Relaxed structures: MnFeNi

A uniaxial stress strained MnFeNi along [010]. Positive strain is tensile. Indices refer to the conventional cell of the ordered crystal (Cm). On the hexagonal axes of the simpler crystal in which Mn and Fe aren't told apart, [010] is of the type <11-20>. The atoms and the rest of the lattice relaxed, so that the only stress is the imposed one.

MnFeNi (Cm), -1.5% uniaxial strain along [010], spin-polarized, relaxed in PBE (VASP):
{"group": "Cm", "cell": {"a": 4.349, "b": 2.464, "c": 6.108, "beta": 91.21}, "sites": [["Fe", "2a", 0.006, 0, 0.9942], ["Mn", "2a", 0.1611, 0.5, 0.6727], ["Ni", "2a", 0.3329, 0, 0.3331]]}

MnFeNi (Cm), -0.75% uniaxial strain along [010], spin-polarized, relaxed in PBE (VASP):
{"group": "Cm", "cell": {"a": 4.338, "b": 2.483, "c": 6.103, "beta": 90.97}, "sites": [["Fe", "2a", 0.0059, 0, 0.9943], ["Mn", "2a", 0.1611, 0.5, 0.6727], ["Ni", "2a", 0.333, 0, 0.3331]]}

MnFeNi (Cm), +0.75% uniaxial strain along [010], spin-polarized, relaxed in PBE (VASP):
{"group": "Cm", "cell": {"a": 4.322, "b": 2.52, "c": 6.092, "beta": 90.6}, "sites": [["Fe", "2a", 0.4949, 0.5, 0.0056], ["Mn", "2a", 0.3383, 0, 0.3274], ["Ni", "2a", 0.1668, 0.5, 0.667]]}

MnFeNi (Cm), +1.5% uniaxial strain along [010], spin-polarized, relaxed in PBE (VASP):
{"group": "Cm", "cell": {"a": 4.314, "b": 2.539, "c": 6.086, "beta": 90.42}, "sites": [["Fe", "2a", 0.4952, 0.5, 0.0055], ["Mn", "2a", 0.338, 0, 0.3274], ["Ni", "2a", 0.1667, 0.5, 0.667]]}

MnFeNi (Cm), +1.5% uniaxial strain along [010], other dimensions held, spin-polarized, relaxed in PBE (VASP):
{"group": "Cm", "cell": {"a": 4.331, "b": 2.539, "c": 6.097, "beta": 90.81}, "sites": [["Fe", "2a", 0.4946, 0.5, 0.0054], ["Mn", "2a", 0.3385, 0, 0.3276], ["Ni", "2a", 0.1668, 0.5, 0.6671]]}
